Tetragonal CoNi2Hg from first principles

CoNi2Hg was derived from CoNi2Zn (P4/mmm) by replacing Zn by Hg.

Method
Structure relaxed by PBEsol in the program VASP. Relaxed separately: the machine-learned potential PET-OMat-S.

Computing times, on virtual CPUs of a shared AMD EPYC server
Method | k-points | One run
PBEsol (VASP) | 14×14×5 | not given
RPA@PBEsol (VASP) | n/a | not given
PET-OMat-S | n/a | under 1 s on 1 CPU
PBEsol+DMFT (w2dynamics) | 24×24×10 | 14 min on 8 CPUs
One run is the wall time to compute the 4-atom cell from scratch, at fixed geometry with those k-points, plus any analysis of its bands, orbitals and charges, which differs between methods. The RPA's time for a cell covers about twenty starts of its program, on the primitive cell and several k-meshes, which count as one run. DMFT's k-points and times are for primitive cells, which can have fewer atoms, and one run covers its bands and all the iterations of its loop.

The Fermi velocity is from interpolated bands, which at times puts it 10 to 20% too low. The density of states is a broadened average over interpolated bands, and can be 20% or more from the value at the Fermi level itself. Bulk CoNi2Hg was computed with parallel spins. At its relaxed geometry under PBEsol, the lower of two antiparallel starts ends within 15 meV per magnetic atom, so the true order is left open.

Structure
The crystal is tetragonal, P4/mmm (No. 123), with a = 2.748 Å, c = 6.768 Å. Its sites are Co 1a (0, 0, 0); Ni 2h (1/2, 1/2, 0.211); Hg 1b (0, 0, 1/2).

Properties
Property | PBEsol | PET-OMat-S
Formation energy (eV/atom) | 0.182 | 0.221
Spin moment per atom (μB) | 0.65 | n/a
Volume per atom (Å³) | 12.78 | 13.35
Bulk modulus (GPa) | 174 | 144
Density of states at E_F (states/eV per atom) | 1.07 | n/a
Shear modulus (GPa) | 53 | 45
Debye temperature from elasticity (K) | 298 | 276
Highest phonon at Γ (cm⁻¹) | 261 | 243
Mean Fermi velocity (10⁵ m/s) | 2.5 | n/a

It has no band gap in PBEsol, and the states at the Fermi level are mainly Ni d and Co d. r2SCAN in the program VASP has no result, as it relaxes the crystal to another structure. Dynamical mean-field theory (PBEsol+DMFT in w2dynamics; U = 7.3 eV and J = 0.88 eV on Co d; U = 8.5 eV and J = 0.93 eV on Ni d) describes the paramagnet at 600 K. Such results depend on U and J. The paramagnet is a bad metal, in which d electrons of Co scatter too strongly to form quasiparticles, so it has no mass enhancement. It has unscreened d moments of up to 1.5 μB.

Stability
At 0 K, PBEsol finds no imaginary vibration at the zone centre, though PET-OMat-S finds it unstable, with imaginary vibration in a supercell of 16 atoms (down to 87i cm⁻¹). In PBEsol it is unstable against its elements. The RPA's numerical error is about 5 meV per atom in a crystal with a clear gap and 15 in one without (40 in a magnetic metal), or at times three times that, so it doesn't resolve smaller differences. Its formation energies count from magnetic elements whose own energies can be 0.1 to 0.2 eV per atom off. In RPA@PBEsol (VASP), at the PBEsol geometry and so with some strain energy, this crystal's formation energy from the elements is 0.136 eV/atom.